Relaxed structures: RuRh3

Films of RuRh3 were cut with (111) or (311) faces. Each has the bulk's composition, and bare surfaces. The in-plane lattice was held at the bulk's, and all atoms relaxed.

The (111) surface of RuRh3 (Pm-3m), 8.7 Å film, relaxed in r2SCAN:
16
Lattice="5.3659 0 0 -2.683 4.647 0 0 0 19.5533" pbc="T T F"
Rh 0 1.556 6.544
Rh -1.336 3.869 6.544
Rh 1.336 3.869 6.544
Ru 2.683 1.549 6.558
Ru 0 3.098 8.621
Rh 1.335 0.771 8.703
Rh 4.031 0.771 8.703
Rh 2.683 3.106 8.703
Ru 0 0 10.932
Rh -1.335 2.327 10.85
Rh 1.335 2.327 10.85
Rh 0 4.639 10.85
Rh 0 1.542 13.009
Ru 2.683 1.549 12.996
Rh -1.347 3.876 13.009
Rh 1.347 3.876 13.009

The (111) surface of RuRh3 (Pm-3m), 8.7 Å film, relaxed in PBEsol:
16
Lattice="5.3395 0 0 -2.6697 4.6241 0 0 0 19.5533" pbc="T T F"
Rh 0 1.548 6.56
Ru 2.67 1.541 6.564
Rh -1.329 3.85 6.56
Rh 1.33 3.85 6.56
Ru 0 3.083 8.637
Rh 1.33 0.768 8.706
Rh 4.009 0.768 8.706
Rh 2.67 3.088 8.706
Rh -1.33 2.315 10.848
Rh 1.33 2.315 10.848
Rh 0 4.618 10.848
Ru 0 0 10.916
Rh 0 1.535 12.993
Ru 2.67 1.541 12.989
Rh -1.34 3.857 12.993
Rh 1.34 3.857 12.993

The (311) surface of RuRh3 (Pm-3m), 9.1 Å film, relaxed in r2SCAN:
32
Lattice="5.3659 0 0 -2.683 8.8984 0 0 0 20.9855" pbc="T T F"
Rh 2.683 6.389 6.629
Ru 0 6.474 6.65
Rh 1.335 2.115 6.664
Rh 4.031 2.115 6.664
Ru 2.683 4.074 7.521
Rh 0 4.151 7.545
Rh -1.322 8.48 7.582
Rh 1.322 8.48 7.582
Ru 0 1.603 8.76
Rh 2.683 1.563 8.828
Rh -1.343 6.073 8.853
Rh 1.343 6.073 8.853
Rh 1.343 3.632 9.916
Rh 4.023 3.632 9.916
Ru 0 8.097 9.924
Rh 2.683 8.114 9.914
Rh 1.343 1.222 11.069
Rh 4.023 1.222 11.069
Rh 0 5.638 11.071
Ru 2.683 5.655 11.062
Rh -1.34 7.679 12.132
Rh 1.34 7.679 12.132
Ru 0 3.25 12.226
Rh 2.683 3.291 12.158
Rh 0 0.703 13.441
Rh -1.361 5.272 13.404
Rh 1.361 5.272 13.404
Ru 2.683 0.78 13.464
Rh 1.335 2.739 14.322
Rh 4.031 2.739 14.322
Ru 2.683 7.278 14.336
Rh 0 7.363 14.357

The (311) surface of RuRh3 (Pm-3m), 9.1 Å film, relaxed in PBEsol:
32
Lattice="5.3395 0 0 -2.6697 8.8545 0 0 0 20.9855" pbc="T T F"
Rh 2.67 6.375 6.646
Rh 1.328 2.094 6.676
Rh 4.011 2.094 6.676
Ru 0 6.444 6.663
Ru 2.67 4.046 7.555
Rh 0 4.116 7.571
Rh -1.318 8.442 7.604
Rh 1.318 8.442 7.604
Ru 0 1.595 8.774
Rh 2.67 1.563 8.834
Rh -1.336 6.04 8.853
Rh 1.336 6.04 8.853
Rh 1.336 3.616 9.916
Rh 4.004 3.616 9.916
Ru 0 8.057 9.918
Rh 2.67 8.071 9.917
Rh 1.336 1.213 11.07
Rh 4.004 1.213 11.07
Rh 0 5.614 11.068
Ru 2.67 5.627 11.067
Rh -1.333 7.644 12.132
Rh 1.333 7.644 12.132
Ru 0 3.235 12.211
Rh 2.67 3.267 12.152
Rh 0 0.713 13.415
Ru 2.67 0.783 13.431
Rh -1.352 5.242 13.382
Rh 1.352 5.242 13.382
Rh 1.328 2.736 14.31
Rh 4.011 2.736 14.31
Ru 2.67 7.24 14.323
Rh 0 7.31 14.339
